Relaxed structures: SrPtAuIn

In SrPtAuIn, one In atom in 8 was replaced by Zn or Sn. All runs used one cell of 32 atoms, in which the atoms and the lattice relaxed.

Zn substituting for In in SrPtAuIn (R3m), 1 in 8, relaxed in r2SCAN:
{"group": "R3m", "cell": {"a": 9.296, "c": 31.312}, "sites": [["Au", "3a", 0, 0, 0.102], ["Au", "3a", 0, 0, 0.6039], ["Au", "9b", 0.1667, 0.3334, 0.4366], ["Au", "9b", 0.1711, 0.3423, 0.9351], ["In", "3a", 0, 0, 0.7427], ["In", "9b", 0.0009, 0.5005, 0.2419], ["In", "9b", 0.1668, 0.3336, 0.0754], ["Pt", "3a", 0, 0, 0.3999], ["Pt", "3a", 0, 0, 0.8992], ["Pt", "9b", 0.0002, 0.5001, 0.3997], ["Pt", "9b", 0.009, 0.5045, 0.9002], ["Sr", "3a", 0, 0, 0.5001], ["Sr", "3a", 0, 0, 0.9985], ["Sr", "9b", 0.0011, 0.5005, 0.9997], ["Sr", "9b", 0.17, 0.34, 0.8335], ["Zn", "3a", 0, 0, 0.2439]]}

Zn substituting for In in SrPtAuIn (R3m), 1 in 8, relaxed in PBEsol:
{"group": "R3m", "cell": {"a": 9.252, "c": 30.767}, "sites": [["Au", "3a", 0, 0, 0.3985], ["Au", "3a", 0, 0, 0.8965], ["Au", "9b", 0.0001, 0.5, 0.3969], ["Au", "9b", 0.0085, 0.5043, 0.8984], ["In", "3a", 0, 0, 0.7572], ["In", "9b", 0.0004, 0.5002, 0.758], ["In", "9b", 0.1671, 0.3342, 0.5915], ["Pt", "3a", 0, 0, 0.0999], ["Pt", "3a", 0, 0, 0.6007], ["Pt", "9b", 0.1668, 0.3336, 0.4335], ["Pt", "9b", 0.1711, 0.3422, 0.9331], ["Sr", "3a", 0, 0, 0.5015], ["Sr", "3a", 0, 0, 0.9999], ["Sr", "9b", 0.0072, 0.5036, 0.9999], ["Sr", "9b", 0.1671, 0.3343, 0.8336], ["Zn", "3a", 0, 0, 0.2557]]}

Sn substituting for In in SrPtAuIn (R3m), 1 in 8, relaxed in r2SCAN:
{"group": "R3m", "cell": {"a": 9.346, "c": 31.33}, "sites": [["Au", "3a", 0, 0, 0.3975], ["Au", "3a", 0, 0, 0.8991], ["Au", "9b", 0.0002, 0.5001, 0.3975], ["Au", "9b", 0.1674, 0.3348, 0.2303], ["In", "3a", 0, 0, 0.7585], ["In", "9b", 0.1667, 0.3335, 0.0911], ["In", "9b", 0.1669, 0.3339, 0.5909], ["Pt", "3a", 0, 0, 0.0995], ["Pt", "3a", 0, 0, 0.599], ["Pt", "9b", 0.1667, 0.3335, 0.4332], ["Pt", "9b", 0.1681, 0.3362, 0.9329], ["Sn", "3a", 0, 0, 0.2608], ["Sr", "3a", 0, 0, 0.0005], ["Sr", "3a", 0, 0, 0.4997], ["Sr", "9b", 0.1673, 0.3346, 0.8335], ["Sr", "9b", 0.1678, 0.3356, 0.3337]]}

Sn substituting for In in SrPtAuIn (R3m), 1 in 8, relaxed in PBEsol:
{"group": "R3m", "cell": {"a": 9.301, "c": 30.796}, "sites": [["Au", "3a", 0, 0, 0.1029], ["Au", "3a", 0, 0, 0.6011], ["Au", "9b", 0.0008, 0.5004, 0.6029], ["Au", "9b", 0.1668, 0.3335, 0.4357], ["In", "3a", 0, 0, 0.7414], ["In", "9b", 0.0004, 0.5002, 0.7424], ["In", "9b", 0.0005, 0.5002, 0.2426], ["Pt", "3a", 0, 0, 0.4006], ["Pt", "3a", 0, 0, 0.901], ["Pt", "9b", 0, 0.5, 0.4001], ["Pt", "9b", 0.0027, 0.5014, 0.9005], ["Sn", "3a", 0, 0, 0.2379], ["Sr", "3a", 0, 0, 0.0004], ["Sr", "3a", 0, 0, 0.4996], ["Sr", "9b", 0.0016, 0.5008, 0.9999], ["Sr", "9b", 0.0036, 0.5018, 0.4996]]}
